Hexagonal In4SnC2Te from first principles

In4SnC2Te was derived from Sc4SnC2Se (P-6m2) by replacing Sc by In, then replacing Se by Te.

r2SCAN: meta-GGA DFT (VASP), gave the structure
PBEsol: plane-wave DFT (GPAW), relaxed for itself
PET-MAD-S 1.6: machine-learned potential, relaxed for itself
TM: meta-GGA DFT (VASP), relaxed for itself

Computing times, on virtual CPUs of a shared Intel Xeon server
Method | k-points | One run
r2SCAN (VASP) | 13×13×3 | not given
r2SCAN (GPAW) | 13×13×3 | 2.2 min on 8 CPUs
PBEsol (GPAW) | 13×13×3 | 1.9 min on 2 CPUs
TPSS (VASP) | 13×13×3 | not given
TM (VASP) | 13×13×3 | not given
PET-MAD-S 1.6 | n/a | under 1 s on 1 CPU
One run is the wall time to compute the 8-atom cell from scratch, at fixed geometry with those k-points, plus any analysis of its bands, orbitals and charges, which differs between methods.

A machine-learned potential finds that this structure, once disturbed, distorts and gains at least 21 meV per atom. The formation energy's elemental references include diamond-cubic C. TM is Tao and Mo's meta-GGA, which comes from an expansion of the density matrix. The density of states is a broadened average over interpolated bands, and can be 20% or more from the value at the Fermi level itself.

Hexagonal, P-6m2 (No. 187), with a = 3.600 Å, c = 14.368 Å
C 2h (1/3, 2/3, 0.2556)
In 2i (2/3, 1/3, 0.3378), 2g (0, 0, 0.1690)
Te 1b (0, 0, 1/2)
Sn 1e (2/3, 1/3, 0)

Property | Method and value
Formation energy (eV/atom) | r2SCAN gives 0.595, PBEsol gives 0.625, PET-MAD-S 1.6 gives 0.612, TM gives 0.543
Volume per atom (Å³) | r2SCAN gives 20.16, PBEsol gives 19.57, PET-MAD-S 1.6 gives 20.10, TM gives 19.55
Density of states at E_F (states/eV per atom) | r2SCAN gives 0.30, PBEsol gives 0.34, TM gives 0.31

It has no band gap in r2SCAN.

At 0 K, PET-MAD-S 1.6 finds a vibration that is very soft or unstable. In r2SCAN it is unstable against its elements.